Crystal record: ZrTaS4 (P-3m1)

ZrTaS4 was modelled from ZrS2 (P-3m1) by making a 4 + 4 superlattice of Zr and Hf (0001) planes, then replacing Hf by Ta.

Method
The geometry is from PBE+D3(BJ) (VASP, 450 eV cutoff) under symmetry constraints.

Computing times, on virtual CPUs of a shared server
Method | k-points | One run
PBE+D3(BJ) (VASP) | 11×11×1 | 2.3 min on 8 CPUs
r2SCAN (VASP) | 11×11×1 | 30 min on 12 CPUs
One run is the wall time to compute the 24-atom cell from scratch, at fixed geometry with those k-points, plus any analysis of its bands, orbitals and charges, which differs between methods.

The density of states is a broadened average over interpolated bands, and can be 20% or more from the value at the Fermi level itself. The formation energy's elemental references include the S8 molecule.

Structure
The crystal is trigonal, P-3m1 (No. 164), with a = 3.480 Å, c = 45.890 Å. Its sites are S 2d (1/3, 2/3, 0.0940), 2d (2/3, 1/3, 0.0296), 2d (2/3, 1/3, 0.1534), 2d (2/3, 1/3, 0.2769), 2d (2/3, 1/3, 0.4033), 2d (1/3, 2/3, 0.4701), 2d (1/3, 2/3, 0.3437), 2d (1/3, 2/3, 0.2177); Ta 2c (0, 0, 0.1856), 2c (0, 0, 0.0618); Zr 2c (0, 0, 0.3104), 2c (0, 0, 0.4368).

Properties
Property | PBE+D3(BJ)
Formation energy (eV/atom) | −1.365
Volume per atom (Å³) | 20.06
Density of states within 0.4 eV of E_F (states/eV per atom) | 0.32

It has no band gap in PBE+D3(BJ), and the states at the Fermi level are mainly Ta d.